Orthorhombic WTiRu2O8 from first principles

The starting structure is that of RuO2 (P4_2/mnm), with 1/4 of the Ru replaced by W and 1/4 of the Ru replaced by Ti in one ordered arrangement.

The DFT code relaxed the cell in PBE, with the DFT code's soft PAW datasets, plane waves to 420 eV, Gaussian smearing of 0.1 eV. A copy was also relaxed with the machine-learned potential PET-MAD-S 1.6.

Computing times, on virtual CPUs of a shared Intel Xeon (Granite Rapids) server
Method | k-points | One run
PBE | 7×7×6 | 2.2 min on 1 CPU
r2SCAN | 7×7×6 | 90 s on 1 CPU
PET-MAD-S 1.6 | n/a | under 1 s on 1 CPU
One run is the wall time to compute the 12-atom cell from scratch, at fixed geometry with those k-points, plus any analysis of its bands, orbitals and charges, which differs between methods.

The density of states is a broadened average over interpolated bands, and can be 20% or more from the value at the Fermi level itself.

The crystal is orthorhombic, Cmm2 (No. 35), with a = 6.706 Å, b = 6.781 Å, c = 5.740 Å. Its sites are O 4e (0, 0.215, 0.260), 4d (0.291, 0, 0.993), 4e (0, 0.196, 0.742), 4d (0.292, 0, 0.498); Ti 2b (0, 1/2, 0.771); Ru 2b (0, 1/2, 0.239), 2a (0, 0, 0.018); W 2a (0, 0, 0.486).

Property | PBE | PET-MAD-S 1.6
Formation energy (eV/atom) | −1.814 | n/a
Bulk modulus (GPa) | 240 | 234
Density of states within 0.4 eV of E_F (states/eV per atom) | 0.38 | n/a
Shear modulus (GPa) | 106 | 99

At 0 K, PBE finds no imaginary vibration at the zone centre.